Relaxed structures: VSn3S4Te4

In VSn3S4Te4, one S atom in 12 (site 4 of 4) was replaced by P, As or Sb. All runs used one cell of 36 atoms, in which the atoms and the lattice relaxed.

VSn3S4Te4 (P3m1), spin-polarized, relaxed in rVV10:
{"group": "P3m1", "cell": {"a": 3.816, "c": 25.708}, "sites": [["S", "1a", 0, 0, 0.5008], ["S", "1a", 0, 0, 0.761], ["S", "1a", 0, 0, 0.983], ["S", "1c", "2/3", "1/3", 0.8756], ["Sn", "1b", "1/3", "2/3", 0.8188], ["Sn", "1c", "2/3", "1/3", 0.0399], ["Sn", "1c", "2/3", "1/3", 0.5582], ["Te", "1a", 0, 0, 0.2533], ["Te", "1b", "1/3", "2/3", 0.1198], ["Te", "1b", "1/3", "2/3", 0.6378], ["Te", "1c", "2/3", "1/3", 0.3833], ["V", "1b", "1/3", "2/3", 0.3186]]}

VSn3S4Te4 (P3m1), spin-polarized, relaxed in HSE06+D3(BJ) (doubtful):
{"group": "P3m1", "cell": {"a": 3.719, "c": 24.507}, "sites": [["S", "1a", 0, 0, 0.0124], ["S", "1a", 0, 0, 0.2413], ["S", "1a", 0, 0, 0.4976], ["S", "1b", "1/3", "2/3", 0.1254], ["Sn", "1b", "1/3", "2/3", 0.4393], ["Sn", "1b", "1/3", "2/3", 0.9539], ["Sn", "1c", "2/3", "1/3", 0.1829], ["Te", "1a", 0, 0, 0.7538], ["Te", "1b", "1/3", "2/3", 0.6173], ["Te", "1c", "2/3", "1/3", 0.3635], ["Te", "1c", "2/3", "1/3", 0.8775], ["V", "1c", "2/3", "1/3", 0.6852]]}

P substituting for S (site 4 of 4) in VSn3S4Te4 (P3m1), 1 in 12, spin-polarized, relaxed in rVV10:
{"group": "P31m", "cell": {"a": 6.627, "c": 25.311}, "sites": [["P", "1a", 0, 0, 0.7556], ["S", "1a", 0, 0, 0.5052], ["S", "1a", 0, 0, 0.9798], ["S", "2b", "1/3", "2/3", 0.5038], ["S", "2b", "1/3", "2/3", 0.7567], ["S", "2b", "1/3", "2/3", 0.9798], ["S", "3c", 0, 0.6576, 0.8736], ["Sn", "3c", 0, 0.3307, 0.8148], ["Sn", "3c", 0, 0.6653, 0.563], ["Sn", "3c", 0, 0.6661, 0.0371], ["Te", "1a", 0, 0, 0.2596], ["Te", "2b", "1/3", "2/3", 0.2513], ["Te", "3c", 0, 0.332, 0.1191], ["Te", "3c", 0, 0.3337, 0.6431], ["Te", "3c", 0, 0.6754, 0.3853], ["V", "3c", 0, 0.3573, 0.3196]]}

P substituting for S (site 4 of 4) in VSn3S4Te4 (P3m1), 1 in 12, spin-polarized, relaxed in HSE06+D3(BJ) (doubtful):
{"group": "P31m", "cell": {"a": 6.415, "c": 24.324}, "sites": [["P", "1a", 0, 0, 0.7529], ["S", "1a", 0, 0, 0.506], ["S", "1a", 0, 0, 0.9843], ["S", "2b", "1/3", "2/3", 0.5047], ["S", "2b", "1/3", "2/3", 0.7551], ["S", "2b", "1/3", "2/3", 0.9845], ["S", "3c", 0, 0.6571, 0.873], ["Sn", "3c", 0, 0.3281, 0.8135], ["Sn", "3c", 0, 0.6649, 0.5644], ["Sn", "3c", 0, 0.6666, 0.0428], ["Te", "1a", 0, 0, 0.2467], ["Te", "2b", "1/3", "2/3", 0.2467], ["Te", "3c", 0, 0.3331, 0.1216], ["Te", "3c", 0, 0.3339, 0.6432], ["Te", "3c", 0, 0.6672, 0.3847], ["V", "3c", 0, 0.3333, 0.3161]]}

As substituting for S (site 4 of 4) in VSn3S4Te4 (P3m1), 1 in 12, spin-polarized, relaxed in rVV10:
{"group": "P31m", "cell": {"a": 6.653, "c": 25.201}, "sites": [["As", "1a", 0, 0, 0.7499], ["S", "1a", 0, 0, 0.5053], ["S", "1a", 0, 0, 0.9804], ["S", "2b", "1/3", "2/3", 0.5035], ["S", "2b", "1/3", "2/3", 0.7564], ["S", "2b", "1/3", "2/3", 0.9802], ["S", "3c", 0, 0.6597, 0.8738], ["Sn", "3c", 0, 0.3364, 0.815], ["Sn", "3c", 0, 0.6655, 0.5629], ["Sn", "3c", 0, 0.666, 0.0378], ["Te", "1a", 0, 0, 0.26], ["Te", "2b", "1/3", "2/3", 0.2513], ["Te", "3c", 0, 0.3318, 0.1194], ["Te", "3c", 0, 0.3358, 0.6431], ["Te", "3c", 0, 0.6761, 0.3853], ["V", "3c", 0, 0.3588, 0.3197]]}

As substituting for S (site 4 of 4) in VSn3S4Te4 (P3m1), 1 in 12, spin-polarized, relaxed in HSE06+D3(BJ) (doubtful):
{"group": "P31m", "cell": {"a": 6.437, "c": 24.248}, "sites": [["As", "1a", 0, 0, 0.7489], ["S", "1a", 0, 0, 0.5053], ["S", "1a", 0, 0, 0.9853], ["S", "2b", "1/3", "2/3", 0.5036], ["S", "2b", "1/3", "2/3", 0.7554], ["S", "2b", "1/3", "2/3", 0.9855], ["S", "3c", 0, 0.659, 0.8736], ["Sn", "3c", 0, 0.3332, 0.8143], ["Sn", "3c", 0, 0.6649, 0.5634], ["Sn", "3c", 0, 0.6666, 0.0438], ["Te", "1a", 0, 0, 0.2469], ["Te", "2b", "1/3", "2/3", 0.2468], ["Te", "3c", 0, 0.3332, 0.1224], ["Te", "3c", 0, 0.3358, 0.6424], ["Te", "3c", 0, 0.6671, 0.3844], ["V", "3c", 0, 0.334, 0.316]]}

Sb substituting for S (site 4 of 4) in VSn3S4Te4 (P3m1), 1 in 12, spin-polarized, relaxed in rVV10:
{"group": "P31m", "cell": {"a": 6.663, "c": 25.917}, "sites": [["S", "1a", 0, 0, 0.4956], ["S", "1a", 0, 0, 0.9874], ["S", "2b", "1/3", "2/3", 0.4952], ["S", "2b", "1/3", "2/3", 0.7648], ["S", "2b", "1/3", "2/3", 0.9862], ["S", "3c", 0, 0.6712, 0.882], ["Sb", "1a", 0, 0, 0.7069], ["Sn", "3c", 0, 0.3513, 0.8266], ["Sn", "3c", 0, 0.6656, 0.043], ["Sn", "3c", 0, 0.6671, 0.5509], ["Te", "1a", 0, 0, 0.2577], ["Te", "2b", "1/3", "2/3", 0.2492], ["Te", "3c", 0, 0.3318, 0.1211], ["Te", "3c", 0, 0.3799, 0.6522], ["Te", "3c", 0, 0.6754, 0.3794], ["V", "3c", 0, 0.3578, 0.3154]]}
